Ti2VPt (Fm-3m)

This crystal was modelled from Ti2MoPt (Fm-3m) by replacing Mo by V.

We optimised the atoms and lattice with plane-wave PBEsol in our DFT code, keeping the symmetry. For comparison we relaxed it with the machine-learned potential PET-OMat-S and r2SCAN (our DFT code).

Computing times, on virtual CPUs of a shared Intel Xeon (Granite Rapids) server
Method | k-points | One run
PBEsol (our DFT code) | 11×11×11 | 30 s on 1 CPU
r2SCAN (our DFT code) | 11×11×11 | 2.1 min on 1 CPU
PET-OMat-S | n/a | under 1 s on 1 CPU
One run is the wall time to compute the 4-atom cell from scratch, at fixed geometry with those k-points, plus any analysis of its bands, orbitals and charges, which differs between methods.

The density of states is a broadened average over interpolated bands, and can be 20% or more from the value at the Fermi level itself. Bulk Ti2VPt was computed with parallel spins. At its relaxed geometry under PBEsol, the lower of two antiparallel starts ends about 20 meV per magnetic atom higher, and no other order was tried.

The crystal is cubic (Fm-3m). Its primitive cell in JSON:
{"lattice_angstrom": [[0.0, 3.082, 3.082], [3.082, 0.0, 3.082], [3.082, 3.082, 0.0]], "species": ["Ti", "Ti", "V", "Pt"], "fractional": [[0.25, 0.25, 0.25], [0.75, 0.75, 0.75], [0.5, 0.5, 0.5], [0.0, 0.0, 0.0]]}

Property | Method and value
Formation energy (eV/atom) | PBEsol gives −0.535, PET-OMat-S gives −0.514, r2SCAN gives −0.605
Spin moment per atom (μB) | PBEsol gives 0.21, r2SCAN gives 0.25
Volume per atom (Å³) | PBEsol gives 14.64, PET-OMat-S gives 15.18, r2SCAN gives 15.19
Bulk modulus (GPa) | PBEsol gives 184, PET-OMat-S gives 155, r2SCAN gives 163
Density of states at E_F (states/eV per atom) | PBEsol gives 0.86, r2SCAN gives 0.69
Shear modulus (GPa) | PBEsol gives 70, PET-OMat-S gives 51, r2SCAN gives 71

It has no band gap in PBEsol, and the states at the Fermi level are mainly V d and Ti d. All-electron LDA (VWN) in the program FLEUR disagrees on the spin moment per atom, giving 0.00 μB.

At 0 K, PBEsol finds no imaginary vibration at the zone centre.